Relaxed structures: WMo3Te8

Hydrostatic pressure was applied to WMo3Te8. The atoms and the lattice relaxed at each pressure.

WMo3Te8 (Imm2), relaxed in optB88-vdW (CP2K):
{"group": "Imm2", "cell": {"a": 3.619, "b": 28.77, "c": 6.268}, "sites": [["Mo", "2a", 0, 0, 0.6681], ["Mo", "4d", 0, 0.25, 0.3332], ["Te", "4d", 0, 0.063, 0.3332], ["Te", "4d", 0, 0.1868, 0.6665], ["Te", "4d", 0, 0.3132, 0.6665], ["Te", "4d", 0, 0.4367, 0.3338], ["W", "2b", 0, 0.5, 0.6655]]}

WMo3Te8 (Imm2), at 1.5 GPa, relaxed in r2SCAN+rVV10 (VASP):
{"group": "Imm2", "cell": {"a": 3.522, "b": 27.754, "c": 6.102}, "sites": [["Mo", "2a", 0, 0, 0.6676], ["Mo", "4d", 0, 0.25, 0.3333], ["Te", "4d", 0, 0.0648, 0.3338], ["Te", "4d", 0, 0.1852, 0.6666], ["Te", "4d", 0, 0.3148, 0.6666], ["Te", "4d", 0, 0.435, 0.333], ["W", "2b", 0, 0.5, 0.6657]]}

WMo3Te8 (Imm2), at 1.5 GPa, relaxed in rev-vdW-DF2 (VASP):
{"group": "Imm2", "cell": {"a": 3.51, "b": 27.541, "c": 6.08}, "sites": [["Mo", "2a", 0, 0, 0.6674], ["Mo", "4d", 0, 0.25, 0.3333], ["Te", "4d", 0, 0.0661, 0.334], ["Te", "4d", 0, 0.184, 0.6667], ["Te", "4d", 0, 0.316, 0.6666], ["Te", "4d", 0, 0.4338, 0.3327], ["W", "2b", 0, 0.5, 0.6658]]}

WMo3Te8 (Imm2), at 1.5 GPa, relaxed in optB88-vdW (CP2K):
{"group": "Imm2", "cell": {"a": 3.592, "b": 28.079, "c": 6.222}, "sites": [["Mo", "2a", 0, 0, 0.3318], ["Mo", "4d", 0, 0.25, 0.6669], ["Te", "4d", 0, 0.0647, 0.6666], ["Te", "4d", 0, 0.1851, 0.3336], ["Te", "4d", 0, 0.3149, 0.3335], ["Te", "4d", 0, 0.435, 0.6663], ["W", "2b", 0, 0.5, 0.3344]]}

WMo3Te8 (Imm2), at 3 GPa, relaxed in r2SCAN+rVV10 (VASP):
{"group": "Imm2", "cell": {"a": 3.501, "b": 27.326, "c": 6.063}, "sites": [["Mo", "2a", 0, 0, 0.6678], ["Mo", "4d", 0, 0.25, 0.3332], ["Te", "4d", 0, 0.0659, 0.334], ["Te", "4d", 0, 0.1841, 0.6666], ["Te", "4d", 0, 0.316, 0.6665], ["Te", "4d", 0, 0.4339, 0.333], ["W", "2b", 0, 0.5, 0.6657]]}

WMo3Te8 (Imm2), at 3 GPa, relaxed in rev-vdW-DF2 (VASP):
{"group": "Imm2", "cell": {"a": 3.488, "b": 27.153, "c": 6.041}, "sites": [["Mo", "2a", 0, 0, 0.6675], ["Mo", "4d", 0, 0.25, 0.3333], ["Te", "4d", 0, 0.0672, 0.3342], ["Te", "4d", 0, 0.183, 0.6666], ["Te", "4d", 0, 0.3171, 0.6665], ["Te", "4d", 0, 0.4327, 0.3327], ["W", "2b", 0, 0.5, 0.6659]]}

WMo3Te8 (Imm2), at 3 GPa, relaxed in optB88-vdW (CP2K):
{"group": "Imm2", "cell": {"a": 3.568, "b": 27.635, "c": 6.181}, "sites": [["Mo", "2a", 0, 0, 0.6684], ["Mo", "4d", 0, 0.25, 0.333], ["Te", "4d", 0, 0.0658, 0.3338], ["Te", "4d", 0, 0.184, 0.6662], ["Te", "4d", 0, 0.316, 0.6662], ["Te", "4d", 0, 0.4339, 0.3338], ["W", "2b", 0, 0.5, 0.6657]]}

WMo3Te8 (Imm2), at 4.5 GPa, relaxed in r2SCAN+rVV10 (VASP):
{"group": "Imm2", "cell": {"a": 3.48, "b": 27.004, "c": 6.029}, "sites": [["Mo", "2a", 0, 0, 0.6676], ["Mo", "4d", 0, 0.25, 0.3333], ["Te", "4d", 0, 0.0668, 0.334], ["Te", "4d", 0, 0.1832, 0.6667], ["Te", "4d", 0, 0.3168, 0.6665], ["Te", "4d", 0, 0.433, 0.3328], ["W", "2b", 0, 0.5, 0.6657]]}

WMo3Te8 (Imm2), at 4.5 GPa, relaxed in rev-vdW-DF2 (VASP):
{"group": "Imm2", "cell": {"a": 3.467, "b": 26.866, "c": 6.005}, "sites": [["Mo", "2a", 0, 0, 0.3326], ["Mo", "4d", 0, 0.25, 0.6666], ["Te", "4d", 0, 0.068, 0.6659], ["Te", "4d", 0, 0.1822, 0.3332], ["Te", "4d", 0, 0.3179, 0.3334], ["Te", "4d", 0, 0.4319, 0.6675], ["W", "2b", 0, 0.5, 0.3342]]}

WMo3Te8 (Imm2), at 4.5 GPa, relaxed in optB88-vdW (CP2K):
{"group": "Imm2", "cell": {"a": 3.546, "b": 27.316, "c": 6.141}, "sites": [["Mo", "2a", 0, 0, 0.6677], ["Mo", "4d", 0, 0.25, 0.3335], ["Te", "4d", 0, 0.0667, 0.3332], ["Te", "4d", 0, 0.1832, 0.6668], ["Te", "4d", 0, 0.3169, 0.6668], ["Te", "4d", 0, 0.433, 0.3331], ["W", "2b", 0, 0.5, 0.6652]]}

WMo3Te8 (Imm2), at 6 GPa, relaxed in r2SCAN+rVV10 (VASP):
{"group": "Imm2", "cell": {"a": 3.461, "b": 26.753, "c": 5.995}, "sites": [["Mo", "2a", 0, 0, 0.6677], ["Mo", "4d", 0, 0.25, 0.3332], ["Te", "4d", 0, 0.0676, 0.3341], ["Te", "4d", 0, 0.1825, 0.6666], ["Te", "4d", 0, 0.3175, 0.6665], ["Te", "4d", 0, 0.4323, 0.3328], ["W", "2b", 0, 0.5, 0.6659]]}

WMo3Te8 (Imm2), at 6 GPa, relaxed in rev-vdW-DF2 (VASP):
{"group": "Imm2", "cell": {"a": 3.448, "b": 26.642, "c": 5.971}, "sites": [["Mo", "2a", 0, 0, 0.6675], ["Mo", "4d", 0, 0.25, 0.3333], ["Te", "4d", 0, 0.0687, 0.3342], ["Te", "4d", 0, 0.1815, 0.6667], ["Te", "4d", 0, 0.3186, 0.6665], ["Te", "4d", 0, 0.4312, 0.3325], ["W", "2b", 0, 0.5, 0.6658]]}

WMo3Te8 (Imm2), at 6 GPa, relaxed in optB88-vdW (CP2K):
{"group": "Imm2", "cell": {"a": 3.525, "b": 27.055, "c": 6.107}, "sites": [["Mo", "2a", 0, 0, 0.6681], ["Mo", "4d", 0, 0.25, 0.3333], ["Te", "4d", 0, 0.0674, 0.3336], ["Te", "4d", 0, 0.1825, 0.6666], ["Te", "4d", 0, 0.3175, 0.6665], ["Te", "4d", 0, 0.4323, 0.3333], ["W", "2b", 0, 0.5, 0.6654]]}
